Relaxed structures: SnSi2C3

Biaxial strain was applied to SnSi2C3 in the (001) plane. Positive strain is tensile. Indices refer to the conventional cell of the ordered crystal (I-4m2). The atoms and the rest of the lattice relaxed, so that the only stress is the imposed one.

SnSi2C3 (I-4m2), -2.4% biaxial strain in the (001) plane, relaxed in PBEsol (Quantum ESPRESSO):
{"group": "I-4m2", "cell": {"a": 3.153, "c": 14.085}, "sites": [["C", "2b", 0, 0, 0.5], ["C", "4e", 0, 0, 0.1495], ["Si", "4f", 0, 0.5, 0.0762], ["Sn", "2d", 0, 0.5, 0.75]]}

SnSi2C3 (I-4m2), -1.2% biaxial strain in the (001) plane, relaxed in PBEsol (Quantum ESPRESSO):
{"group": "I-4m2", "cell": {"a": 3.192, "c": 13.957}, "sites": [["C", "2b", 0, 0, 0.5], ["C", "4e", 0, 0, 0.1494], ["Si", "4f", 0, 0.5, 0.0762], ["Sn", "2d", 0, 0.5, 0.75]]}

SnSi2C3 (I-4m2), +1.2% biaxial strain in the (001) plane, relaxed in PBEsol (Quantum ESPRESSO):
{"group": "I-4m2", "cell": {"a": 3.269, "c": 13.688}, "sites": [["C", "2b", 0, 0, 0.5], ["C", "4e", 0, 0, 0.1491], ["Si", "4f", 0, 0.5, 0.076], ["Sn", "2d", 0, 0.5, 0.75]]}

SnSi2C3 (I-4m2), +2.4% biaxial strain in the (001) plane, relaxed in PBEsol (Quantum ESPRESSO):
{"group": "I-4m2", "cell": {"a": 3.308, "c": 13.547}, "sites": [["C", "2b", 0, 0, 0.5], ["C", "4e", 0, 0, 0.1489], ["Si", "4f", 0, 0.5, 0.0758], ["Sn", "2d", 0, 0.5, 0.75]]}

SnSi2C3 (I-4m2), +2.4% biaxial strain in the (001) plane, other dimensions held, relaxed in PBEsol (Quantum ESPRESSO):
{"group": "I-4m2", "cell": {"a": 3.308, "c": 13.824}, "sites": [["C", "2b", 0, 0, 0.5], ["C", "4e", 0, 0, 0.1493], ["Si", "4f", 0, 0.5, 0.0761], ["Sn", "2d", 0, 0.5, 0.75]]}
